Relaxed structures: Fe3AlSi2

In Fe3AlSi2, one Fe atom in 12 (next to 4 Al, 6 Fe and 4 Si) was replaced by Cr or Co. All runs used one cell of 24 atoms, in which the atoms and the lattice relaxed.

Fe3AlSi2 (P4/mmm), relaxed in PBEsol:
{"group": "P4/mmm", "cell": {"a": 2.758, "c": 8.323}, "sites": [["Al", "1d", 0.5, 0.5, 0.5], ["Fe", "1a", 0, 0, 0], ["Fe", "2g", 0, 0, 0.3198], ["Si", "2h", 0.5, 0.5, 0.167]]}

Cr substituting for Fe (next to 4 Al, 6 Fe and 4 Si) in Fe3AlSi2 (P4/mmm), 1 in 12, spin-polarized, relaxed in PBEsol:
{"group": "I4mm", "cell": {"a": 5.543, "c": 16.718}, "sites": [["Al", "8c", 0.2472, 0.2472, 0.752], ["Cr", "2a", 0, 0, 0.159], ["Fe", "2a", 0, 0, 0.0029], ["Fe", "2a", 0, 0, 0.3397], ["Fe", "2a", 0, 0, 0.4991], ["Fe", "2a", 0, 0, 0.6608], ["Fe", "2a", 0, 0, 0.8417], ["Fe", "4b", 0, 0.5, 0.1593], ["Fe", "4b", 0, 0.5, 0.3408], ["Fe", "4b", 0, 0.5, 0.4994], ["Si", "8c", 0.2428, 0.2428, 0.5814], ["Si", "8c", 0.2498, 0.2498, 0.4161]]}

Co substituting for Fe (next to 4 Al, 6 Fe and 4 Si) in Fe3AlSi2 (P4/mmm), 1 in 12, relaxed in PBEsol:
{"group": "I4mm", "cell": {"a": 5.515, "c": 16.636}, "sites": [["Al", "8c", 0.2486, 0.2486, 0.7505], ["Co", "2a", 0, 0, 0.1609], ["Fe", "2a", 0, 0, 0.002], ["Fe", "2a", 0, 0, 0.3393], ["Fe", "2a", 0, 0, 0.4989], ["Fe", "2a", 0, 0, 0.6599], ["Fe", "2a", 0, 0, 0.841], ["Fe", "4b", 0, 0.5, 0.0001], ["Fe", "4b", 0, 0.5, 0.1598], ["Fe", "4b", 0, 0.5, 0.3398], ["Si", "8c", 0.2478, 0.2478, 0.5828], ["Si", "8c", 0.25, 0.25, 0.4163]]}
